Tetragonal Lu2N from first principles

Lu2N was built from Sc2N (I41/amd) by replacing Sc by Lu.

Structure relaxed by r2SCAN in a DFT program. Relaxed separately: PBEsol and the machine-learned potential PET-OMat-S.

Computing times, on virtual CPUs of a shared Intel Xeon server
Method | k-points | One run
r2SCAN | 12×12×12 | 3 min on 2 CPUs
PBEsol | 12×12×12 | 2.2 min on 2 CPUs
PET-OMat-S | n/a | under 1 s on 1 CPU
One run is the wall time to compute the 6-atom cell from scratch, at fixed geometry with those k-points, plus any analysis of its bands, orbitals and charges, which differs between methods.

The density of states is a broadened average over interpolated bands, and can be 20% or more from the value at the Fermi level itself.

Tetragonal, I41/amd (No. 141, origin choice 1), with a = 4.685 Å, c = 10.181 Å
N 4b (0, 0, 1/2)
Lu 8e (0, 0, 0.2669)

At 0 K, r2SCAN finds no imaginary vibration at the zone centre.

Property | r2SCAN | PBEsol | PET-OMat-S
Formation energy (eV/atom) | −1.256 | −1.176 | −1.165
Volume per atom (Å³) | 18.62 | 18.05 | 19.03
Bulk modulus (GPa) | n/a | 105 | 90
Density of states at E_F (states/eV per atom) | 0.84 | 0.87 | n/a
Shear modulus (GPa) | n/a | 68 | 54
Debye temperature from elasticity (K) | n/a | 310 | 280
Highest phonon at Γ (cm⁻¹) | 416 | 424 | 340

It has no band gap in r2SCAN, and the states at the Fermi level are mainly Lu d.